Relaxed structures: YTe2

The outermost plane of Te on both faces of a (100) film of YTe2 was replaced by S or Se. The film has 15 atoms in its cell. They relaxed, at the in-plane lattice that an earlier step gave it.

A (100) film of YTe2, about 11 Å thick, relaxed in PBEsol:
15
Lattice="4.3818 0 0 0 8.7542 0 0 0 21.7636" pbc="T T F"
Te 0 0.533 6.049
Te 2.191 5.441 6.569
Y 2.191 2.471 6.929
Y 0 6.211 8.577
Te 2.191 8.641 8.609
Te 0 3.177 8.942
Y 2.191 2.186 10.882
Te 2.191 5.45 10.882
Te 0 8.563 10.882
Te 0 3.177 12.821
Y 0 6.211 13.187
Te 2.191 8.641 13.154
Y 2.191 2.471 14.835
Te 2.191 5.441 15.194
Te 0 0.533 15.715

A (100) film of YTe2, about 11 Å thick, with S for the outermost Te, relaxed in PBEsol:
15
Lattice="4.3818 0 0 0 8.7542 0 0 0 22.6654" pbc="T T F"
S 0 1.209 6.444
Te 2.191 5.36 7.166
Y 2.191 2.304 7.269
Y 0 6.091 9.143
Te 2.191 8.534 9.128
Te 0 3.099 9.419
Y 2.191 2.155 11.333
Te 2.191 5.28 11.333
Te 0 8.518 11.333
Te 0 3.099 13.247
Y 0 6.091 13.522
Te 2.191 8.534 13.538
Y 2.191 2.304 15.396
Te 2.191 5.36 15.499
S 0 1.209 16.222

A (100) film of YTe2, about 11 Å thick, with Se for the outermost Te, relaxed in PBEsol:
15
Lattice="4.3818 0 0 0 8.7542 0 0 0 22.6654" pbc="T T F"
Se 0 0.983 6.439
Te 2.191 5.393 7.132
Y 2.191 2.353 7.315
Y 0 6.132 9.117
Te 2.191 8.571 9.104
Te 0 3.128 9.416
Y 2.191 2.161 11.333
Te 2.191 5.327 11.333
Te 0 8.537 11.333
Te 0 3.128 13.249
Y 0 6.132 13.549
Te 2.191 8.571 13.562
Y 2.191 2.353 15.35
Te 2.191 5.393 15.533
Se 0 0.983 16.227
